Tetragonal LaCu2Li2 from first principles

LaCu2Li2 was built from LaAu2Zn2 (I4/mmm) by replacing Zn by Li, then replacing Au by Cu.

r2SCAN: meta-GGA DFT (our DFT code), gave the structure
HSE06: hybrid DFT (our DFT code), relaxed for itself
PBEsol: plane-wave DFT (our DFT code), relaxed for itself
PET-MAD-S 1.6: machine-learned potential, relaxed for itself

Computing times, on virtual CPUs of a shared AMD EPYC server
Method | k-points | One run
r2SCAN (our DFT code) | 10×10×10 | 37 s on 1 CPU
PBEsol (our DFT code) | 10×10×10 | 22 s on 1 CPU
r2SCAN+SOC (our DFT code) | 10×10×10 | 71 s on 1 CPU
OFR2 (VASP) | 10×10×10 | not given
HSE06 (our DFT code) | 8×8×8 | 35 s on 6 CPUs
PET-MAD-S 1.6 | n/a | under 1 s on 1 CPU
One run is the wall time to compute the 5-atom cell from scratch, at fixed geometry with those k-points, plus any analysis of its bands, orbitals and charges, which differs between methods.

HSE06 tends to make a metal's bands too wide and its moments too large, so a GGA is often nearer to measurement. The density of states is a broadened average over interpolated bands, and can be 20% or more from the value at the Fermi level itself.

Property | r2SCAN | HSE06 | PBEsol | PET-MAD-S 1.6
Formation energy (eV/atom) | −0.058 | −0.088 | −0.045 | −0.057
Volume per atom (Å³) | 19.52 | 20.10 | 18.75 | 19.27
Bulk modulus (GPa) | 40 | 37 | 43 | 43
Density of states at E_F (states/eV per atom) | 0.50 | 0.41 | 0.52 | n/a
Shear modulus (GPa) | 18 | 17 | 19 | 16
Debye temperature from elasticity (K) | 242 | 235 | 246 | 224
Highest phonon at Γ (cm⁻¹) | n/a | 366 | 385 | 368

It has no band gap in r2SCAN. It has none in HSE06 either. BLYP in the program VASP disagrees on the formation energy, giving −0.248 eV/atom.

At 0 K, PBEsol finds no imaginary vibration at the zone centre.

The crystal is tetragonal (I4/mmm). Its primitive cell in POSCAR format:
LaCu2Li2
1.0
0 -3.9351 0
-3.9351 0 0
1.9675 -1.9675 -6.304
Li La Cu
2 1 2
Direct
0.75 0.75 0.5
0.25 0.25 0.5
0 0 0
0.4011 0.5989 0.1979
0.5989 0.4011 0.8021